Relaxed structures: HfFe2Pd9

Biaxial strain was applied to HfFe2Pd9 in the (110) plane. Positive strain is tensile. The atoms and the rest of the lattice relaxed, so that the only stress is the imposed one.

HfFe2Pd9 (P4/mmm), -1% biaxial strain in the (110) plane, spin-polarized, relaxed in PBEsol:
{"group": "Cmmm", "cell": {"a": 5.433, "b": 5.538, "c": 11.48}, "sites": [["Fe", "4k", 0, 0, 0.3389], ["Hf", "2a", 0, 0, 0], ["Pd", "2b", 0, 0.5, 0], ["Pd", "4f", 0.25, 0.25, 0.5], ["Pd", "4l", 0, 0.5, 0.3365], ["Pd", "8m", 0.25, 0.25, 0.1732]]}

HfFe2Pd9 (P4/mmm), +1% biaxial strain in the (110) plane, spin-polarized, relaxed in PBEsol:
{"group": "Cmmm", "cell": {"a": 5.444, "b": 5.542, "c": 11.712}, "sites": [["Fe", "4k", 0, 0, 0.3389], ["Hf", "2a", 0, 0, 0], ["Pd", "2b", 0, 0.5, 0], ["Pd", "4f", 0.25, 0.25, 0.5], ["Pd", "4l", 0, 0.5, 0.3362], ["Pd", "8m", 0.25, 0.25, 0.1727]]}

HfFe2Pd9 (P4/mmm), +2% biaxial strain in the (110) plane, spin-polarized, relaxed in PBEsol:
{"group": "Cmmm", "cell": {"a": 5.406, "b": 5.597, "c": 11.828}, "sites": [["Fe", "4k", 0, 0, 0.339], ["Hf", "2a", 0, 0, 0], ["Pd", "2b", 0, 0.5, 0], ["Pd", "4f", 0.25, 0.25, 0.5], ["Pd", "4l", 0, 0.5, 0.336], ["Pd", "8m", 0.25, 0.25, 0.1724]]}

HfFe2Pd9 (P4/mmm), +2% biaxial strain in the (110) plane, other dimensions held, spin-polarized, relaxed in PBEsol:
{"group": "Cmmm", "cell": {"a": 5.487, "b": 5.597, "c": 11.828}, "sites": [["Fe", "4k", 0, 0, 0.3391], ["Hf", "2a", 0, 0, 0], ["Pd", "2b", 0, 0.5, 0], ["Pd", "4f", 0.25, 0.25, 0.5], ["Pd", "4l", 0, 0.5, 0.336], ["Pd", "8m", 0.25, 0.25, 0.1723]]}
